Hf2Co (I4/mcm)

Hf2Co was modelled from Ta2Co (I4/mcm) by replacing Ta by Hf.

Method
r2SCAN: meta-GGA DFT (our DFT code), gave the structure
HSE06: hybrid DFT (our DFT code), relaxed for itself
PBEsol: plane-wave DFT (our DFT code), relaxed for itself

Computing times, on virtual CPUs of a shared AMD EPYC server
Method | k-points | One run
r2SCAN (our DFT code) | 10×10×10 | 69 s on 1 CPU
r2SCAN (VASP) | 10×10×10 | not given
PBEsol (our DFT code) | 10×10×10 | 60 s on 1 CPU
SCAN (VASP) | 10×10×10 | not given
rMS-RPBEl (VASP) | 10×10×10 | not given
HSE06 (our DFT code) | 8×8×8 | 51 s on 8 CPUs
HSE12+SOC (our DFT code) | 8×8×8 | 6.8 min on 16 CPUs
PBEsol+DMFT (w2dynamics) | 10×10×10 | not given
One run is the wall time to compute the 6-atom cell from scratch, at fixed geometry with those k-points, plus any analysis of its bands, orbitals and charges, which differs between methods. DMFT's k-points and times are for primitive cells, which can have fewer atoms, and one run covers its bands and all the iterations of its loop.

The properties listed below are for a state with no moment on Co. HSE06 tends to make a metal's bands too wide and its moments too large, so a GGA is often nearer to measurement. The density of states is a broadened average over interpolated bands, and can be 20% or more from the value at the Fermi level itself.

Structure
The crystal is tetragonal (I4/mcm). Its primitive cell in JSON:
{"lattice_angstrom": [[-3.1112, 3.1112, 2.7571], [3.1112, -3.1112, 2.7571], [3.1112, 3.1112, -2.7571]], "species": ["Co", "Co", "Hf", "Hf", "Hf", "Hf"], "fractional": [[0.75, 0.75, 0.0], [0.25, 0.25, 0.0], [0.1764, 0.6764, 0.8528], [0.8236, 0.3236, 0.1472], [0.6764, 0.8236, 0.5], [0.3236, 0.1764, 0.5]]}

Properties
Property | r2SCAN | HSE06 | PBEsol
Formation energy (eV/atom) | −0.215 | −0.066 | −0.312
Volume per atom (Å³) | 17.79 | 17.95 | 17.33
Bulk modulus (GPa) | 141 | 140 | 143
Density of states at E_F (states/eV per atom) | 0.94 | 0.72 | 1.05
Shear modulus (GPa) | 36 | n/a | 34
Highest phonon at Γ (cm⁻¹) | n/a | 227 | 227

It has no band gap in r2SCAN, and the states at the Fermi level are mainly Hf d and Co d. It has none in HSE06 or HSE12+SOC either. The machine-learned potential SevenNet-0 disagrees on the shear modulus, giving 10 GPa. Dynamical mean-field theory (PBEsol+DMFT in w2dynamics; U = 7.3 eV and J = 0.88 eV on Co d) describes the paramagnet at 600 K. Such results depend on U and J. The paramagnet is a Fermi liquid. It has a mass enhancement of 1.1 and no large unscreened d moment.

Stability
At 0 K, PBEsol finds no imaginary vibration at the zone centre.